Relaxed structures: Ge3SiO8

In Ge3SiO8, every Ge atom was replaced by Ti, Zr, Sn or Hf. Each began in the structure of Ge3SiO8, and the atoms and the lattice relaxed within its symmetry.

Hf3SiO8 (C2/m), relaxed in PBEsol (VASP):
{"group": "C2/m", "cell": {"a": 9.183, "b": 6.182, "c": 4.701, "beta": 90.25}, "sites": [["Hf", "2a", 0, 0, 0], ["Hf", "4f", 0.25, 0.25, 0.5], ["O", "4i", 0.1393, 0, 0.6693], ["O", "4i", 0.1474, 0.5, 0.7237], ["O", "8j", 0.0941, 0.2809, 0.1803], ["Si", "2b", 0, 0.5, 0]]}

Ti3SiO8 (C2/m), held on the lattice of Ge3SiO8, relaxed in PBEsol (VASP):
{"group": "C2/m", "cell": {"a": 8.714, "b": 5.676, "c": 4.374, "beta": 90.21}, "sites": [["O", "4i", 0.1412, 0, 0.3237], ["O", "4i", 0.1437, 0.5, 0.2902], ["O", "8j", 0.0993, 0.2701, 0.8176], ["Si", "2b", 0, 0.5, 0], ["Ti", "2a", 0, 0, 0], ["Ti", "4f", 0.25, 0.25, 0.5]]}
